Relaxed structures: Ba3Fe2PbO9

In Ba3Fe2PbO9, every O atom was replaced by S or Se. Each began in the structure of Ba3Fe2PbO9, and the atoms and the lattice relaxed within its symmetry.

Ba3Fe2PbO9 (P-3m1), spin-polarized, not the ground state, relaxed in PBEsol:
{"group": "P-3m1", "cell": {"a": 5.682, "c": 7.015}, "sites": [["Ba", "1a", 0, 0, 0], ["Ba", "2d", "1/3", "2/3", 0.3219], ["Fe", "2d", "1/3", "2/3", 0.8422], ["O", "3e", 0, 0.5, 0], ["O", "6i", 0.1777, 0.3554, 0.6865], ["Pb", "1b", 0, 0, 0.5]]}

Ba3Fe2PbS9 (P-3m1), spin-polarized, unstable to distortion according to a learned potential, relaxed in HSE06:
{"group": "P-3m1", "cell": {"a": 6.65, "c": 9.676}, "sites": [["Ba", "1a", 0, 0, 0], ["Ba", "2d", "1/3", "2/3", 0.2642], ["Fe", "2d", "1/3", "2/3", 0.847], ["Pb", "1b", 0, 0, 0.5], ["S", "3e", 0, 0.5, 0], ["S", "6i", 0.1704, 0.3408, 0.7028]]}

Ba3Fe2PbSe9 (P-3m1), spin-polarized, unstable to distortion according to a learned potential, relaxed in r2SCAN:
{"group": "P-3m1", "cell": {"a": 6.98, "c": 10.115}, "sites": [["Ba", "1a", 0, 0, 0], ["Ba", "2d", "1/3", "2/3", 0.2623], ["Fe", "2d", "1/3", "2/3", 0.8431], ["Pb", "1b", 0, 0, 0.5], ["Se", "3e", 0, 0.5, 0], ["Se", "6i", 0.1668, 0.3336, 0.7083]]}

Ba3Fe2PbSe9 (P-3m1), spin-polarized, unstable to distortion according to a learned potential, relaxed in HSE06:
{"group": "P-3m1", "cell": {"a": 6.778, "c": 11.053}, "sites": [["Ba", "1a", 0, 0, 0], ["Ba", "2d", "1/3", "2/3", 0.2421], ["Fe", "2d", "1/3", "2/3", 0.8372], ["Pb", "1b", 0, 0, 0.5], ["Se", "3e", 0, 0.5, 0], ["Se", "6i", 0.1613, 0.3226, 0.7141]]}
